Relaxed structures: Ga4P3As

In Ga4P3As, a fraction x of the P atoms was replaced by N. Every composition used one cell of 16 atoms with 6 of these sites, and the atoms and the lattice relaxed.

Ga4P2NAs (Ima2), relaxed in PBEsol (VASP):
{"group": "Ima2", "cell": {"a": 7.427, "b": 7.436, "c": 10.534}, "sites": [["As", "4a", 0, 0, 0.6248], ["Ga", "4b", 0.25, 0.5218, 0.7607], ["Ga", "4b", 0.25, 0.5241, 0.2667], ["Ga", "8c", 0.0229, 0.7453, 0.4865], ["N", "4b", 0.25, 0.7497, 0.8751], ["P", "4a", 0, 0, 0.1249], ["P", "4b", 0.25, 0.2498, 0.8749]]}

Ga4PN2As (Amm2), relaxed in PBEsol (VASP):
{"group": "Amm2", "cell": {"a": 3.538, "b": 7.132, "c": 10.071}, "sites": [["As", "2b", 0.5, 0, 0.3731], ["Ga", "2a", 0, 0, 0.0216], ["Ga", "2a", 0, 0, 0.5282], ["Ga", "4e", 0.5, 0.2443, 0.726], ["N", "4d", 0, 0.2492, 0.6249], ["P", "2b", 0.5, 0, 0.8753]]}

Ga4N3As (Amm2), relaxed in PBEsol (VASP):
{"group": "Amm2", "cell": {"a": 3.35, "b": 6.865, "c": 9.678}, "sites": [["As", "2b", 0.5, 0, 0.3698], ["Ga", "2a", 0, 0, 0.5305], ["Ga", "2a", 0, 0, 0.9982], ["Ga", "4e", 0.5, 0.2224, 0.7379], ["N", "2b", 0.5, 0, 0.8736], ["N", "4d", 0, 0.2487, 0.626]]}
